Relaxed structures from a DFT study of P on Cd's site in CdS (F-43m)

They can include metastable forms and reference structures, such as a clean host or a free molecule. Learned potentials proposed many of the starting structures, and made any amorphous part.

A periodic cell (Cd26PS27, charge +3), relaxed in r2SCAN:
54
Lattice="-8.8163 0 8.8163 0 8.8163 8.8163 -8.8163 8.8163 0" pbc="T T T"
Cd -2.994 2.996 0.103
Cd -5.831 5.834 0.1
Cd -5.878 2.943 2.94
Cd -2.943 5.877 2.941
Cd -2.993 0.118 2.994
Cd -0.105 2.999 2.999
Cd -8.725 5.85 2.97
Cd -5.827 8.731 2.989
S -4.405 4.397 4.411
S -7.357 7.359 4.424
S -10.261 10.263 4.431
Cd -5.818 0.12 5.819
Cd -8.711 3.011 5.805
Cd -0.1 5.838 5.836
Cd -2.982 8.729 5.833
Cd -2.938 2.942 5.881
Cd -11.748 5.897 5.885
Cd -5.875 5.875 5.875
Cd -8.809 8.815 5.931
Cd -5.89 11.754 5.888
S -10.289 7.336 7.342
S -7.339 10.288 7.342
S -7.366 4.415 7.367
S -4.422 7.359 7.36
S -13.204 10.261 7.373
S -10.265 13.201 7.367
Cd -5.814 3.002 8.711
Cd -2.982 5.836 8.717
Cd -8.817 5.932 8.816
Cd -11.7 8.815 8.821
Cd -5.929 8.816 8.811
P -0.005 8.815 8.82
Cd -8.814 11.706 8.818
S -16.423 10.003 10.023
S -10.023 16.407 10.025
S -10.265 4.417 10.268
S -7.341 7.336 10.291
S -13.209 7.361 10.274
S -10.291 10.286 10.293
S -4.427 10.263 10.264
S -13.221 13.227 10.289
S -7.363 13.203 10.27
Cd -5.888 5.897 11.747
Cd -8.821 8.815 11.701
Cd -11.745 11.753 11.742
S -10.272 7.359 13.21
S -13.22 10.288 13.228
S -7.369 10.261 13.206
S -16.164 13.226 13.229
S -10.289 13.232 13.215
S -13.224 16.165 13.224
S -13.224 13.223 16.162
S -10.022 10.01 16.423
S -16.43 16.418 16.439

A periodic cell (Cd26PS27, charge +1), relaxed in r2SCAN:
54
Lattice="-8.8163 0 8.8163 0 8.8163 8.8163 -8.8163 8.8163 0" pbc="T T T"
Cd -2.946 2.946 0.108
Cd -5.922 3.023 2.936
Cd -8.829 5.904 2.925
Cd -5.9 8.747 2.906
Cd -3.005 0.093 3.006
Cd -0.105 2.953 2.952
S -4.421 4.443 4.421
S -7.387 7.367 4.418
S -10.315 10.315 4.463
Cd -8.717 2.928 5.874
Cd -2.94 3.02 5.922
Cd -5.885 5.919 5.878
Cd -2.907 8.733 5.897
Cd -8.835 8.848 5.91
S -10.297 7.34 7.333
S -13.212 10.276 7.323
S -7.347 10.3 7.347
S -7.365 4.433 7.368
S -4.422 7.365 7.386
S -10.248 13.284 7.356
Cd -5.871 2.935 8.728
Cd -8.829 5.934 8.827
Cd -2.931 5.901 8.821
Cd -11.745 8.826 8.805
Cd -5.913 8.849 8.835
Cd -8.814 11.775 8.814
P -8.827 17.556 8.855
S -16.433 10.136 10.117
S -13.236 7.336 10.237
S -7.356 13.287 10.248
S -10.294 4.453 10.295
S -7.333 7.339 10.297
S -10.264 10.273 10.265
S -4.461 10.313 10.316
S -13.213 13.167 10.257
S -10.292 16.357 10.287
Cd -8.808 8.824 11.743
Cd -11.739 11.715 11.743
Cd -14.683 14.659 11.717
Cd -11.781 5.932 11.771
S -16.121 13.123 13.148
S -10.24 7.331 13.229
S -13.198 10.203 13.207
S -7.319 10.274 13.207
S -10.248 13.163 13.222
S -13.162 16.081 13.165
Cd -17.534 14.656 14.633
Cd -14.593 17.61 14.591
Cd -14.665 11.707 14.668
Cd -11.718 14.655 14.685
S -15.992 16.095 15.981
S -13.143 13.12 16.13
S -10.091 10.106 16.455
Cd -14.643 14.66 17.528

A periodic cell (Cd26PS27, charge +2, atomic moments summing to 0.7 μB), relaxed in r2SCAN:
54
Lattice="-8.8163 0 8.8163 0 8.8163 8.8163 -8.8163 8.8163 0" pbc="T T T"
P -8.854 8.808 0.049
Cd -2.973 2.971 0.108
Cd -5.9 2.985 2.948
Cd -8.759 5.879 2.933
Cd -5.866 8.725 2.932
Cd -2.993 0.104 2.995
Cd -0.105 2.973 2.977
S -4.42 4.43 4.421
S -7.375 7.366 4.42
S -10.294 10.292 4.449
Cd -8.701 2.967 5.827
Cd -2.952 2.985 5.9
Cd -11.72 5.857 5.864
Cd -5.889 5.901 5.889
Cd -2.938 8.717 5.859
Cd -8.83 8.836 5.922
Cd -5.859 11.712 5.86
S -10.296 7.332 7.335
S -13.215 10.257 7.334
S -7.342 10.294 7.343
S -10.253 13.244 7.346
S -7.372 4.416 7.374
S -4.419 7.366 7.377
Cd -5.83 2.967 8.707
Cd -8.829 5.935 8.828
Cd -2.936 5.876 8.756
Cd -11.73 8.821 8.809
Cd -5.924 8.837 8.829
Cd -8.813 11.754 8.812
S -16.449 10.071 10.077
S -13.224 7.336 10.247
S -10.151 16.417 10.153
S -10.282 4.431 10.285
S -7.333 7.331 10.297
S -10.267 10.271 10.269
S -4.445 10.29 10.295
S -13.198 13.194 10.257
S -7.344 13.245 10.253
Cd -5.863 5.859 11.72
Cd -8.809 8.82 11.728
Cd -11.733 11.723 11.732
Cd -11.77 5.907 11.767
S -10.246 7.334 13.223
S -13.201 10.226 13.202
S -7.329 10.256 13.215
S -16.128 13.16 13.176
S -10.254 13.192 13.2
S -13.18 16.113 13.183
Cd -14.638 17.619 14.638
Cd -17.59 14.663 14.651
S -13.171 13.158 16.133
S -16.158 16.194 16.156
S -10.064 10.058 16.46
Cd -14.652 14.665 17.587

A periodic cell (Cd26PS27, charge +2, atomic moments summing to 0.6 μB), relaxed in r2SCAN:
54
Lattice="-8.8163 0 8.8163 0 8.8163 8.8163 -8.8163 8.8163 0" pbc="T T T"
Cd -2.981 2.999 0.104
Cd -5.898 2.995 2.911
Cd -8.82 5.903 2.923
Cd -5.872 8.756 2.937
Cd -2.988 0.083 2.979
Cd -0.074 2.99 2.962
S -4.417 4.432 4.393
S -7.379 7.368 4.397
S -10.281 10.3 4.416
Cd -5.835 0.071 5.814
Cd -8.715 3.001 5.811
Cd -2.959 8.745 5.847
Cd -2.933 2.995 5.864
Cd -11.744 5.897 5.88
Cd -5.883 5.911 5.856
Cd -8.819 8.849 5.899
S -10.291 7.362 7.331
S -13.203 10.293 7.326
S -7.348 10.311 7.336
S -10.272 13.267 7.341
S -7.367 4.439 7.351
S -4.421 7.368 7.357
Cd -5.833 2.994 8.701
Cd -14.693 5.901 8.809
Cd -2.952 5.894 8.783
Cd -8.82 5.95 8.808
Cd -11.727 8.846 8.802
Cd -5.917 8.845 8.803
Cd -8.822 11.773 8.795
P -8.814 17.613 8.815
S -16.405 10.081 10.031
S -13.222 7.368 10.249
S -10.219 16.356 10.188
S -10.266 4.443 10.269
S -7.337 7.357 10.283
S -10.284 10.311 10.266
S -4.436 10.293 10.276
S -13.232 13.216 10.269
S -7.371 13.266 10.254
Cd -11.766 5.911 11.749
Cd -5.877 5.9 11.733
Cd -8.823 8.843 11.701
Cd -11.755 11.755 11.735
S -10.26 7.366 13.207
S -13.224 10.267 13.213
S -7.35 10.29 13.185
S -16.148 13.213 13.205
S -10.291 13.217 13.218
S -13.217 16.154 13.215
Cd -8.82 5.891 14.663
Cd -14.686 11.758 14.694
S -13.206 13.216 16.162
S -16.239 16.343 16.219
S -10.027 10.053 16.422

A periodic cell (Cd26PS27, charge +1), relaxed in r2SCAN:
54
Lattice="-8.8163 0 8.8163 0 8.8163 8.8163 -8.8163 8.8163 0" pbc="T T T"
Cd -2.957 2.94 0.103
Cd -0.098 2.942 2.947
Cd -5.923 3.029 2.909
Cd -5.913 8.75 2.907
Cd -3.034 0.054 3.01
S -4.426 4.44 4.403
S -7.405 7.354 4.4
S -10.323 10.299 4.438
Cd -8.722 2.931 5.866
Cd -2.936 3.016 5.895
Cd -5.896 5.918 5.858
Cd -2.917 8.718 5.9
Cd -8.843 8.839 5.896
Cd -5.871 11.706 5.864
S -10.306 7.337 7.33
S -13.208 10.287 7.314
S -7.371 10.294 7.349
S -7.364 4.431 7.353
S -4.434 7.35 7.379
S -10.277 13.289 7.354
Cd -5.879 2.933 8.726
Cd -8.83 5.928 8.812
Cd -2.974 5.88 8.847
Cd -11.747 8.831 8.798
Cd -5.921 8.841 8.822
Cd -8.831 11.789 8.805
P -8.799 17.542 8.848
S -16.393 10.145 10.088
S -13.242 7.346 10.233
S -10.289 4.437 10.281
S -7.346 7.337 10.29
S -10.283 10.288 10.261
S -4.464 10.299 10.306
S -13.254 13.149 10.28
S -7.384 13.295 10.25
S -10.376 16.263 10.333
Cd -5.897 5.842 11.728
Cd -11.785 5.92 11.748
Cd -8.818 8.835 11.72
Cd -11.765 11.707 11.756
Cd -8.889 14.707 11.752
S -10.255 7.342 13.207
S -13.219 10.198 13.225
S -7.333 10.289 13.181
S -16.154 13.14 13.18
S -10.283 13.146 13.247
S -13.217 16.081 13.204
Cd -5.802 8.839 14.592
Cd -17.584 14.679 14.646
Cd -11.745 14.654 14.698
S -16.073 16.192 16.028
S -13.187 13.139 16.154
S -10.051 10.076 16.435
Cd -14.687 14.691 17.545

A periodic cell (Cd63PS64, charge +3), relaxed in r2SCAN:
128
Lattice="-11.755 0 11.755 0 11.755 11.755 -11.755 11.755 0" pbc="T T T"
P -0.002 0 0
Cd -3.002 3.004 0.119
Cd -8.763 8.767 0.115
Cd -3.002 0.131 3.001
Cd -5.905 2.961 2.954
Cd -0.123 3.007 3.005
Cd -8.798 5.857 2.955
Cd -2.958 5.906 2.957
Cd -11.643 8.778 2.978
Cd -5.853 8.8 2.957
Cd -8.761 11.647 2.992
S -4.404 4.402 4.404
S -7.347 7.346 4.406
S -10.297 10.301 4.434
S -13.206 13.209 4.44
Cd -8.799 2.961 5.848
Cd -2.956 2.96 5.904
Cd -5.877 5.875 5.877
Cd -14.689 8.825 5.889
Cd -8.796 8.8 5.899
Cd -2.959 8.8 5.852
Cd -8.818 14.696 5.893
Cd -11.749 11.755 5.956
S -10.296 7.344 7.341
S -4.406 7.346 7.348
S -7.342 10.297 7.341
S -16.167 13.214 7.343
S -13.211 16.168 7.343
S -7.351 4.402 7.35
S -13.232 10.277 7.358
S -10.274 13.235 7.358
Cd -8.751 0.132 8.75
Cd -11.631 3.013 8.742
Cd -5.85 2.961 8.798
Cd -14.692 5.9 8.816
Cd -8.797 5.907 8.796
Cd -2.956 5.855 8.798
Cd -17.617 8.825 8.818
Cd -11.746 8.825 8.821
Cd -5.902 8.8 8.795
Cd -0.117 8.767 8.764
Cd -2.989 11.647 8.763
Cd -8.821 11.749 8.821
Cd -14.687 11.766 8.821
Cd -11.762 14.69 8.822
Cd -5.892 14.695 8.817
Cd -8.82 17.623 8.819
S -10.302 4.437 10.3
S -7.342 7.343 10.295
S -13.233 7.359 10.275
S -16.15 10.277 10.277
S -10.285 10.286 10.285
S -4.435 10.302 10.296
S -19.07 13.208 10.304
S -13.223 13.225 10.285
S -7.358 13.235 10.274
S -16.167 16.168 10.297
S -10.275 16.152 10.275
S -13.208 19.073 10.3
Cd -8.749 3.007 11.63
Cd -2.991 8.767 11.637
Cd -8.822 8.825 11.745
Cd -5.957 11.755 11.749
Cd -14.687 14.691 11.746
Cd -11.756 5.961 11.754
Cd -14.687 8.825 11.762
Cd -17.551 11.754 11.759
Cd -11.755 11.758 11.754
Cd -8.822 14.69 11.761
Cd -17.63 17.64 11.765
Cd -11.753 17.557 11.754
S -22.307 12.951 12.957
S -12.96 22.3 12.959
S -13.208 4.437 13.208
S -16.167 7.343 13.213
S -10.276 7.359 13.232
S -19.073 10.301 13.211
S -13.224 10.286 13.224
S -7.359 10.277 13.231
S -16.15 13.235 13.234
S -10.285 13.225 13.223
S -4.439 13.209 13.204
S -19.133 16.134 13.227
S -13.233 16.152 13.233
S -7.343 16.169 13.211
S -16.128 19.14 13.225
S -10.3 19.075 13.208
Cd -8.818 5.898 14.691
Cd -11.764 8.824 14.686
Cd -5.892 8.824 14.689
Cd -14.688 11.749 14.687
Cd -8.823 11.766 14.686
Cd -17.616 14.696 14.69
Cd -11.747 14.691 14.686
Cd -14.689 17.625 14.688
S -10.277 10.277 16.15
S -19.133 13.23 16.13
S -13.235 13.235 16.15
S -22.036 16.133 16.132
S -13.224 19.145 16.122
S -16.13 22.041 16.128
S -13.213 7.343 16.167
S -16.167 10.297 16.167
S -7.343 13.214 16.166
S -16.163 16.169 16.162
S -10.297 16.169 16.165
S -19.1 19.104 16.164
Cd -8.82 8.824 17.617
Cd -17.631 11.77 17.632
Cd -11.76 11.754 17.55
Cd -14.692 14.696 17.614
Cd -23.498 17.64 17.635
Cd -17.632 17.639 17.631
Cd -11.766 17.645 17.622
Cd -17.632 23.503 17.631
S -13.212 10.301 19.073
S -16.128 13.229 19.135
S -10.304 13.208 19.069
S -13.228 16.139 19.127
S -19.1 16.168 19.1
S -22.039 19.14 19.138
S -16.163 19.105 19.098
S -19.135 22.04 19.134
S -16.13 16.133 22.035
S -19.136 19.139 22.037
S -12.957 12.954 22.305
S -22.309 22.304 22.31
Cd -17.634 17.639 23.497

A periodic cell (Cd63PS64, charge +1), relaxed in r2SCAN:
128
Lattice="-11.755 0 11.755 0 11.755 11.755 -11.755 11.755 0" pbc="T T T"
Cd -2.988 2.985 0.132
P -11.81 11.757 0.062
Cd -8.848 5.938 2.931
Cd -11.716 8.867 2.897
Cd -8.856 11.695 2.891
Cd -3.032 0.148 3.03
Cd -5.957 3.009 2.985
Cd -0.134 2.989 2.993
Cd -2.988 5.948 2.985
S -4.436 4.442 4.434
S -7.367 7.381 4.415
S -10.322 10.321 4.421
S -13.265 13.267 4.494
Cd -5.824 0.015 5.822
Cd -8.836 2.967 5.885
Cd -5.905 5.918 5.903
Cd -14.67 8.804 5.872
Cd -8.833 8.835 5.896
Cd -11.777 11.779 5.929
Cd -8.811 14.663 5.863
Cd -2.99 3.008 5.955
S -7.367 4.427 7.365
S -10.308 7.35 7.351
S -4.416 7.38 7.365
S -13.241 10.286 7.356
S -7.352 10.31 7.351
S -16.189 13.235 7.366
S -10.29 13.241 7.359
S -13.229 16.204 7.375
Cd -5.892 2.966 8.837
Cd -14.66 5.853 8.814
Cd -8.832 5.897 8.831
Cd -2.938 5.932 8.845
Cd -11.764 8.831 8.826
Cd -5.896 8.835 8.832
Cd -14.709 11.765 8.823
Cd -8.83 11.769 8.829
Cd -11.764 14.716 8.827
Cd -5.862 14.662 8.811
Cd -11.684 2.886 8.85
Cd -2.889 11.691 8.854
S -10.321 4.416 10.319
S -7.351 7.349 10.306
S -13.238 7.354 10.284
S -16.173 10.275 10.271
S -10.289 10.289 10.289
S -4.421 10.321 10.321
S -19.115 13.199 10.266
S -13.224 13.225 10.279
S -7.359 13.241 10.289
S -16.157 16.182 10.29
S -10.277 16.181 10.276
S -13.183 19.158 10.279
Cd -8.854 2.887 11.686
Cd -2.898 8.866 11.714
Cd -17.622 11.755 11.743
Cd -14.684 14.7 11.745
Cd -11.746 17.646 11.742
Cd -17.578 5.829 11.754
Cd -11.775 5.931 11.773
Cd -14.705 8.831 11.757
Cd -8.827 8.83 11.762
Cd -11.758 11.765 11.756
Cd -5.93 11.778 11.775
Cd -8.829 14.716 11.761
Cd -17.632 17.629 11.772
S -22.376 13.104 13.111
S -16.186 7.368 13.223
S -10.284 7.354 13.237
S -19.125 10.282 13.184
S -13.22 10.282 13.219
S -7.355 10.285 13.239
S -16.153 13.22 13.207
S -10.279 13.225 13.222
S -19.144 16.091 13.187
S -13.208 16.169 13.207
S -7.376 16.205 13.225
S -16.107 19.136 13.195
S -10.284 19.161 13.178
S -13.17 22.367 13.168
S -13.257 4.479 13.256
S -4.493 13.267 13.262
Cd -8.815 5.854 14.661
Cd -17.653 8.848 14.694
Cd -11.758 8.83 14.703
Cd -5.873 8.804 14.669
Cd -14.683 11.761 14.681
Cd -8.823 11.764 14.706
Cd -17.626 14.677 14.675
Cd -11.746 14.701 14.682
Cd -14.679 17.627 14.678
S -19.141 13.187 16.099
S -22.03 16.105 16.112
S -16.141 16.137 16.14
S -19.072 19.052 16.113
S -13.194 19.136 16.107
S -16.126 22.015 16.126
S -13.224 7.366 16.184
S -16.161 10.3 16.159
S -10.271 10.274 16.171
S -13.207 13.22 16.151
S -7.365 13.234 16.185
S -10.29 16.184 16.152
Cd -11.757 5.828 17.578
Cd -14.696 8.847 17.649
Cd -17.627 11.77 17.627
Cd -11.743 11.756 17.618
Cd -14.676 14.677 17.625
Cd -17.614 17.61 17.614
Cd -11.771 17.628 17.63
Cd -20.539 20.533 17.592
S -21.992 19.007 19.009
S -18.991 21.98 18.989
S -13.184 10.281 19.12
S -16.096 13.187 19.141
S -10.266 13.2 19.109
S -19.066 16.108 19.067
S -13.186 16.09 19.142
S -16.113 19.052 19.072
Cd -20.453 23.441 20.449
Cd -20.534 17.599 20.534
Cd -23.4 20.516 20.492
Cd -17.594 20.533 20.537
S -21.819 21.892 21.811
S -16.109 16.103 22.03
S -19.01 19.009 21.992
S -13.103 13.097 22.378
Cd -20.498 20.521 23.395

A periodic cell (Cd63PS64, charge +2, atomic moments summing to 0.7 μB), relaxed in r2SCAN:
128
Lattice="-11.755 0 11.755 0 11.755 11.755 -11.755 11.755 0" pbc="T T T"
P -0.049 0.023 0.056
Cd -2.989 2.982 0.12
Cd -8.821 5.89 2.943
Cd -11.683 8.813 2.937
Cd -5.875 8.816 2.946
Cd -8.803 11.651 2.941
Cd -3.004 0.11 3.006
Cd -5.921 2.98 2.972
Cd -0.117 2.984 2.994
Cd -2.97 5.916 2.97
S -4.422 4.423 4.423
S -7.359 7.361 4.411
S -10.315 10.307 4.429
S -13.236 13.231 4.461
Cd -5.867 0.002 5.868
Cd -8.812 2.958 5.869
Cd -2.972 2.98 5.923
Cd -5.894 5.9 5.895
Cd -14.683 8.814 5.883
Cd -8.816 8.817 5.896
Cd -2.946 8.815 5.874
Cd -11.766 11.766 5.943
Cd -8.815 14.676 5.877
S -10.301 7.345 7.348
S -7.347 10.299 7.349
S -7.359 4.413 7.361
S -4.411 7.361 7.36
S -13.237 10.279 7.359
S -16.174 13.222 7.354
S -10.283 13.235 7.36
S -13.22 16.18 7.357
Cd -11.64 2.96 8.777
Cd -5.87 2.958 8.814
Cd -14.68 5.875 8.82
Cd -8.814 5.902 8.815
Cd -2.944 5.89 8.822
Cd -17.605 8.801 8.804
Cd -11.755 8.826 8.824
Cd -5.896 8.817 8.817
Cd -2.944 11.645 8.799
Cd -14.697 11.765 8.825
Cd -8.825 11.756 8.825
Cd -11.763 14.701 8.827
Cd -5.875 14.676 8.817
Cd -8.8 17.604 8.802
S -10.312 4.425 10.314
S -7.347 7.345 10.302
S -13.236 7.354 10.281
S -16.161 10.276 10.277
S -10.287 10.286 10.289
S -4.427 10.307 10.317
S -19.092 13.196 10.279
S -13.224 13.224 10.286
S -7.359 13.235 10.284
S -16.163 16.172 10.294
S -10.28 16.165 10.281
S -13.194 19.115 10.287
Cd -8.778 2.959 11.646
Cd -2.938 8.81 11.683
Cd -14.688 14.695 11.749
Cd -11.768 5.945 11.769
Cd -14.697 8.826 11.762
Cd -8.824 8.826 11.755
Cd -17.592 11.752 11.754
Cd -11.757 11.76 11.758
Cd -5.943 11.767 11.767
Cd -8.826 14.701 11.763
Cd -17.628 17.636 11.768
Cd -11.752 17.608 11.753
S -22.343 13.026 13.039
S -13.079 22.32 13.082
S -13.228 4.446 13.231
S -16.172 7.348 13.219
S -10.28 7.354 13.237
S -19.1 10.278 13.192
S -13.223 10.282 13.224
S -7.357 10.279 13.239
S -16.153 13.223 13.223
S -10.284 13.224 13.225
S -4.457 13.23 13.238
S -19.134 16.115 13.213
S -13.222 16.16 13.223
S -7.355 16.179 13.221
S -16.118 19.135 13.215
S -10.285 19.116 13.195
Cd -8.818 5.876 14.682
Cd -11.761 8.826 14.697
Cd -5.882 8.814 14.684
Cd -14.689 11.75 14.689
Cd -8.825 11.765 14.697
Cd -17.622 14.68 14.687
Cd -11.748 14.695 14.688
Cd -14.686 17.621 14.688
S -19.14 13.2 16.114
S -22.037 16.119 16.127
S -19.087 19.077 16.145
S -13.213 19.135 16.119
S -16.137 22.03 16.14
S -13.218 7.348 16.173
S -16.165 10.291 16.166
S -10.275 10.275 16.163
S -13.222 13.223 16.154
S -7.351 13.222 16.174
S -16.154 16.146 16.156
S -10.293 16.172 16.164
Cd -17.631 11.764 17.63
Cd -11.753 11.752 17.591
Cd -14.685 14.68 17.623
Cd -23.504 17.618 17.618
Cd -17.624 17.62 17.625
Cd -11.766 17.636 17.628
Cd -20.557 20.556 17.607
S -13.19 10.276 19.099
S -16.113 13.2 19.141
S -10.276 13.195 19.092
S -19.083 16.133 19.086
S -13.21 16.115 19.135
S -22.015 19.078 19.084
S -16.142 19.076 19.089
S -19.08 22.011 19.082
Cd -23.479 20.543 20.54
Cd -20.524 23.501 20.525
S -16.122 16.116 22.04
S -19.082 19.078 22.017
S -22.043 22.071 22.043
S -13.029 13.019 22.35
Cd -17.616 17.617 23.505
Cd -20.54 20.545 23.479

A periodic cell (Cd63PS64, charge +1), relaxed in r2SCAN:
128
Lattice="-11.755 0 11.755 0 11.755 11.755 -11.755 11.755 0" pbc="T T T"
Cd -2.942 2.924 0.102
Cd -8.844 5.929 2.915
Cd -8.854 11.681 2.898
Cd -3.041 0.047 3.038
Cd -0.086 2.935 2.955
Cd -5.917 2.987 2.954
Cd -2.957 5.906 2.952
S -4.418 4.427 4.414
S -7.358 7.367 4.4
S -10.326 10.29 4.404
S -13.251 13.232 4.447
Cd -8.808 2.98 5.847
Cd -5.869 0.017 5.867
Cd -2.959 2.983 5.91
Cd -5.886 5.912 5.878
Cd -8.829 8.826 5.876
Cd -11.769 11.76 5.907
Cd -8.817 14.663 5.872
Cd -11.75 17.603 5.852
S -7.347 4.424 7.344
S -10.298 7.344 7.342
S -13.237 10.276 7.349
S -7.352 10.291 7.347
S -16.165 13.232 7.348
S -4.406 7.366 7.352
S -10.293 13.224 7.356
S -13.224 16.185 7.363
Cd -8.709 0.013 8.705
Cd -11.659 2.909 8.821
Cd -5.855 2.976 8.805
Cd -14.674 5.846 8.83
Cd -8.811 5.898 8.807
Cd -2.926 5.919 8.832
Cd -11.757 8.823 8.816
Cd -5.885 8.823 8.819
Cd -14.696 11.761 8.816
Cd -8.825 11.754 8.821
Cd -11.762 14.702 8.823
Cd -5.861 14.657 8.824
Cd -8.798 17.596 8.8
Cd -2.891 11.656 8.859
S -10.294 4.419 10.3
S -13.23 7.347 10.28
S -7.345 7.343 10.295
S -16.163 10.274 10.272
S -10.288 10.28 10.288
S -4.415 10.287 10.322
S -19.075 13.221 10.26
S -13.225 13.221 10.283
S -7.359 13.224 10.291
S -16.15 16.183 10.287
S -10.29 16.169 10.287
S -13.205 19.155 10.295
Cd -8.813 2.916 11.676
Cd -17.609 11.754 11.742
Cd -14.687 14.699 11.748
Cd -11.757 5.921 11.757
Cd -14.695 8.822 11.754
Cd -8.818 8.822 11.755
Cd -11.756 11.758 11.754
Cd -5.915 11.761 11.768
Cd -8.827 14.704 11.759
Cd -17.648 17.612 11.764
Cd -11.756 17.645 11.75
Cd -14.695 20.577 11.786
P -11.747 23.443 11.785
S -22.274 13.085 13.034
S -13.219 4.431 13.224
S -16.17 7.347 13.214
S -10.278 7.345 13.232
S -19.111 10.282 13.183
S -13.221 10.279 13.221
S -7.351 10.274 13.237
S -16.154 13.22 13.214
S -10.285 13.221 13.223
S -4.453 13.23 13.249
S -19.14 16.096 13.209
S -13.22 16.167 13.216
S -7.368 16.189 13.22
S -16.163 19.081 13.23
S -10.307 19.163 13.195
S -13.299 22.165 13.278
Cd -8.826 5.851 14.678
Cd -17.638 8.827 14.683
Cd -11.755 8.821 14.693
Cd -14.689 11.752 14.684
Cd -8.818 11.761 14.693
Cd -17.635 14.664 14.689
Cd -11.751 14.701 14.682
Cd -14.701 17.602 14.702
Cd -17.647 20.547 14.693
Cd -11.803 20.589 14.682
S -19.146 13.175 16.115
S -13.216 13.22 16.15
S -22.046 16.099 16.124
S -10.291 16.187 16.144
S -19.1 19.048 16.149
S -13.217 7.345 16.166
S -16.163 10.29 16.158
S -10.271 10.272 16.16
S -7.35 13.232 16.162
S -16.161 16.113 16.171
S -13.229 19.083 16.161
S -16.19 21.996 16.191
Cd -14.692 8.824 17.627
Cd -17.627 11.759 17.636
Cd -11.743 11.755 17.599
Cd -14.682 14.659 17.643
Cd -17.627 17.602 17.632
Cd -11.768 17.609 17.648
Cd -20.561 20.542 17.609
Cd -14.694 20.547 17.648
S -19.047 21.99 19.047
S -13.185 10.278 19.097
S -10.261 13.22 19.067
S -19.083 16.108 19.095
S -16.144 19.047 19.108
S -22.019 19.055 19.073
S -16.099 13.168 19.161
S -13.201 16.087 19.153
Cd -23.449 20.556 20.544
Cd -17.61 20.542 20.562
S -21.932 22.078 21.91
S -19.077 19.06 22.023
S -16.109 16.088 22.056
S -12.992 13.034 22.313
Cd -20.562 20.569 23.437
Cd -17.606 17.601 23.5

A periodic cell (Cd26PS27, charge +2, atomic moments summing to 0.7 μB), relaxed in r2SCAN:
54
Lattice="-8.8163 0 8.8163 0 8.8163 8.8163 -8.8163 8.8163 0" pbc="T T T"
Cd -5.841 5.837 0.108
Cd -2.948 0.074 2.941
Cd -0.116 2.969 2.947
Cd -5.833 2.916 2.951
Cd -8.712 5.826 2.991
Cd -2.911 5.863 2.958
Cd -5.851 8.71 2.97
S -4.386 4.39 4.422
S -10.262 10.251 4.43
S -7.336 7.331 4.452
Cd -5.848 0.121 5.83
Cd -11.777 5.922 5.865
Cd -5.832 5.869 5.902
Cd -0.105 5.879 5.861
Cd -8.799 8.807 5.925
Cd -11.736 11.751 5.885
Cd -5.928 11.776 5.86
S -7.377 4.419 7.331
S -10.295 7.336 7.336
S -4.387 7.38 7.347
S -7.336 10.284 7.345
S -13.198 10.259 7.372
S -10.264 13.199 7.379
Cd -5.851 2.989 8.693
Cd -8.817 5.913 8.809
Cd -2.94 5.886 8.75
Cd -11.702 8.806 8.829
Cd -5.888 8.824 8.811
Cd -8.8 11.712 8.827
P -8.811 17.575 8.838
S -16.396 9.988 10.068
S -10.023 16.304 10.147
S -10.294 4.413 10.242
S -4.389 10.28 10.249
S -13.188 7.34 10.291
S -7.357 7.361 10.267
S -10.294 10.292 10.293
S -13.251 13.244 10.251
S -7.336 13.173 10.299
Cd -5.913 5.905 11.731
Cd -8.816 8.825 11.724
Cd -11.777 11.77 11.713
S -10.294 7.387 13.22
S -13.286 10.315 13.171
S -7.377 10.294 13.211
S -16.212 13.243 13.202
S -10.331 13.261 13.182
S -13.251 16.19 13.2
Cd -8.831 11.809 14.643
Cd -11.79 8.861 14.653
S -13.284 13.27 16.124
S -10.277 10.306 16.161
S -16.358 16.346 16.446
Cd -11.799 11.809 17.597

A periodic cell (Cd26PS27, charge +3), relaxed in HSE06:
54
Lattice="-8.8163 0 8.8163 0 8.8163 8.8163 -8.8163 8.8163 0" pbc="T T T"
Cd -3.008 3.009 0.121
Cd -5.825 5.828 0.114
Cd -5.876 2.947 2.94
Cd -2.947 5.875 2.947
Cd -3.006 0.134 3.006
Cd -0.124 3.012 3.013
Cd -8.707 5.84 2.98
Cd -5.821 8.713 2.995
S -4.406 4.394 4.411
S -7.355 7.356 4.429
S -10.265 10.266 4.437
Cd -5.808 0.136 5.808
Cd -8.693 3.021 5.796
Cd -0.116 5.828 5.827
Cd -2.992 8.712 5.824
Cd -2.939 2.945 5.879
Cd -11.745 5.9 5.888
Cd -5.87 5.875 5.869
Cd -8.81 8.814 5.93
Cd -5.892 11.751 5.891
S -10.287 7.338 7.345
S -7.341 10.285 7.344
S -7.361 4.425 7.361
S -4.427 7.357 7.357
S -13.197 10.265 7.369
S -10.268 13.196 7.365
Cd -5.805 3.013 8.692
Cd -2.991 5.827 8.701
Cd -8.817 5.931 8.817
Cd -11.701 8.814 8.822
Cd -5.929 8.815 8.812
Cd -8.814 11.707 8.818
P -8.816 17.619 8.819
S -16.43 10.004 10.021
S -10.024 16.411 10.026
S -10.27 4.425 10.273
S -7.343 7.338 10.289
S -13.203 7.356 10.277
S -10.289 10.285 10.291
S -4.433 10.267 10.268
S -13.221 13.227 10.285
S -7.36 13.198 10.272
Cd -5.89 5.898 11.744
Cd -8.821 8.814 11.703
Cd -11.742 11.751 11.739
S -10.274 7.356 13.206
S -13.222 10.285 13.227
S -7.366 10.266 13.199
S -16.164 13.226 13.231
S -10.286 13.233 13.215
S -13.224 16.166 13.225
S -13.226 13.226 16.165
S -10.017 10.005 16.433
S -16.426 16.413 16.432
